Computed properties of Ca3PI3 (Pm-3m)

Ca3PI3 was modelled from Ca3PCl3 (Pm-3m) by replacing Cl by I.

VASP relaxed the cell in PBE, with PBE PAW potentials (P, Ca_sv, I), a 520 eV cutoff, Gaussian smearing of 0.02 eV. That geometry also served for G0W0@PBEsol (VASP) and rSCAN (Quantum ESPRESSO). A copy was also relaxed with the machine-learned potential PET-MAD-S 1.6.

Computing times, on virtual CPUs of a shared server
Method | k-points | One run
PBE (VASP) | 4×4×4 | not given
rSCAN (Quantum ESPRESSO) | 4×4×4 | 6.4 min on 4 CPUs
HSE06 (VASP) | 3×3×3 | not given
G0W0@PBEsol (VASP) | 2×2×2 | not given
PET-MAD-S 1.6 | n/a | under 1 s on 1 CPU
One run is the wall time to compute the 7-atom cell from scratch, at fixed geometry with those k-points, plus any analysis of its bands, orbitals and charges, which differs between methods.

The G0W0@PBEsol gap is rough, as its k-mesh is coarse. Spin-orbit coupling is left out of the properties listed below, though the crystal holds I. The formation energy's elemental references include the I2 molecule and orthorhombic P.

data_Ca3PI3
_symmetry_space_group_name_H-M 'Pm-3m'
_symmetry_Int_Tables_number 221
_cell_length_a 6.204
_cell_length_b 6.204
_cell_length_c 6.204
_cell_angle_alpha 90
_cell_angle_beta 90
_cell_angle_gamma 90
loop_
_atom_site_label
_atom_site_fract_x
_atom_site_fract_y
_atom_site_fract_z
P1 0 0 0
I1 0 0.5 0.5
Ca1 0 0 0.5

Ca has 4 I at 3.10 and 2 P at 3.10 Å.

Band gap (eV): PBE gives 1.34, G0W0@PBEsol gives 2.61, rSCAN gives 1.78
Formation energy (eV/atom): PBE gives −1.486, PET-MAD-S 1.6 gives −1.735
Volume per atom (Å³): PBE gives 34.12, PET-MAD-S 1.6 gives 33.64
Mean static permittivity: PBE gives 26.3
Bulk modulus (GPa): PBE gives 31, PET-MAD-S 1.6 gives 33
Harmonic-mean electron mass (m_e): PBE gives 0.381, rSCAN gives 0.397

In PBE the gap is direct; the valence edge is mainly P p; the conduction edge is mainly Ca d.

At 0 K, PBE finds no imaginary vibration at the zone centre.